Relaxed structures: MnCo7

A uniaxial stress strained MnCo7 along [100]. Positive strain is tensile. The atoms and the rest of the lattice relaxed, so that the only stress is the imposed one.

MnCo7 (P4/mmm), +1.5% uniaxial strain along [100], spin-polarized, relaxed in PBEsol (VASP):
{"group": "Pmmm", "cell": {"a": 3.436, "b": 3.505, "c": 6.874}, "sites": [["Co", "1a", 0, 0, 0], ["Co", "1f", 0.5, 0.5, 0], ["Co", "1h", 0.5, 0.5, 0.5], ["Co", "2r", 0, 0.5, 0.2492], ["Co", "2s", 0.5, 0, 0.2492], ["Mn", "1c", 0, 0, 0.5]]}

MnCo7 (P4/mmm), +4.5% uniaxial strain along [100], spin-polarized, relaxed in PBEsol (VASP):
{"group": "Pmmm", "cell": {"a": 3.404, "b": 3.609, "c": 6.841}, "sites": [["Co", "1a", 0, 0, 0], ["Co", "1f", 0.5, 0.5, 0], ["Co", "1h", 0.5, 0.5, 0.5], ["Co", "2r", 0, 0.5, 0.247], ["Co", "2s", 0.5, 0, 0.2476], ["Mn", "1c", 0, 0, 0.5]]}

MnCo7 (P4/mmm), +4.5% uniaxial strain along [100], other dimensions held, spin-polarized, relaxed in PBEsol (VASP):
{"group": "Pmmm", "cell": {"a": 3.453, "b": 3.609, "c": 6.908}, "sites": [["Co", "1a", 0, 0, 0], ["Co", "1f", 0.5, 0.5, 0], ["Co", "1h", 0.5, 0.5, 0.5], ["Co", "2r", 0, 0.5, 0.2439], ["Co", "2s", 0.5, 0, 0.2443], ["Mn", "1c", 0, 0, 0.5]]}
